Relaxed structures: ZrTaMn

Biaxial strain was applied to ZrTaMn in the (010) plane. Positive strain is tensile. Indices refer to the conventional cell of the ordered crystal (Imma). On the tetragonal axes of the simpler crystal in which Mn and Ta aren't told apart, (010) is of the type {100}. The atoms and the rest of the lattice relaxed, so that the only stress is the imposed one.

ZrTaMn (Imma), -1% biaxial strain in the (010) plane, relaxed in PBE (VASP):
{"group": "Imma", "cell": {"a": 5.188, "b": 5.613, "c": 7.077}, "sites": [["Mn", "4d", 0.25, 0.25, 0.75], ["Ta", "4b", 0, 0, 0.5], ["Zr", "4e", 0, 0.25, 0.1156]]}

ZrTaMn (Imma), -2% biaxial strain in the (010) plane, relaxed in PBE (VASP):
{"group": "Imma", "cell": {"a": 5.135, "b": 5.668, "c": 7.005}, "sites": [["Mn", "4d", 0.25, 0.25, 0.75], ["Ta", "4b", 0, 0, 0.5], ["Zr", "4e", 0, 0.25, 0.1151]]}

ZrTaMn (Imma), -3% biaxial strain in the (010) plane, relaxed in PBE (VASP):
{"group": "Imma", "cell": {"a": 5.083, "b": 5.726, "c": 6.934}, "sites": [["Mn", "4d", 0.25, 0.25, 0.75], ["Ta", "4b", 0, 0, 0.5], ["Zr", "4e", 0, 0.25, 0.1146]]}

ZrTaMn (Imma), -3% biaxial strain in the (010) plane, other dimensions held, relaxed in PBE (VASP):
{"group": "Imma", "cell": {"a": 5.083, "b": 5.56, "c": 6.934}, "sites": [["Mn", "4d", 0.25, 0.25, 0.75], ["Ta", "4b", 0, 0, 0.5], ["Zr", "4e", 0, 0.25, 0.1155]]}
